Crystal record: WMo2STe2Se3 (Cm)

WMo2STe2Se3 was built from WMo2SSe5 (Cm; itself made from MoSe2 by substitution) by replacing 40% of the Se by Te in an ordered pattern.

The geometry is from r2SCAN+rVV10 (our DFT code, 500 eV cutoff) under symmetry constraints. Single-point runs followed with the hybrid HSE06 (VASP). Values from rVV10 (our DFT code) follow a separate relaxation.

Computing times, on virtual CPUs of a shared AMD EPYC server
Method | k-points | One run
r2SCAN+rVV10 (our DFT code) | 7×4×7 | 2.7 min on 1 CPU
rVV10 (our DFT code) | 7×4×7 | 1.8 min on 1 CPU
HSE06 (VASP) | 4×2×4 | not given
DD-r2SCANH (VASP) | 4×2×4 | not given
One run is the wall time to compute the 9-atom cell from scratch, at fixed geometry with those k-points, plus any analysis of its bands, orbitals and charges, which differs between methods. One run of DD-r2SCANH (VASP) leaves out the run for its permittivity.

Spin-orbit coupling is left out of the properties listed below, though the crystal holds Te and W. The formation energy's elemental references include the S8 molecule.

The crystal is monoclinic (Cm). Its primitive cell in fractional coordinates:
a, b, c = 3.358, 7.084, 8.859 Å; α, β, γ = 106.08°, 100.92°, 90°
S 0.7501 0.7798 0.5002
Te 0.143 0.2757 0.2859
Te 0.4112 0.7186 0.8224
Se 0.0871 0.7602 0.1742
Se 0.8069 0.2454 0.6137
Se 0.4696 0.2309 0.9392
Mo 0.8852 0.9944 0.7704
Mo 0.5558 0.9965 0.1115
W 0.2249 0.0014 0.4499

At 0 K, r2SCAN+rVV10 finds no imaginary vibration at the zone centre.

Property | r2SCAN+rVV10 | HSE06 | rVV10
Band gap (eV) | 0.97 | 1.36 | 0.77
Formation energy (eV/atom) | −0.595 | n/a | −0.461
Volume per atom (Å³) | 22.06 | n/a | 22.72
Bulk modulus (GPa) | n/a | n/a | 45
Harmonic-mean electron mass (m_e) | 0.626 | n/a | n/a
Harmonic-mean hole mass (m_e) | 1.04 | n/a | 1.08

In r2SCAN+rVV10 the gap is indirect; the valence edge is mainly Mo d and W d.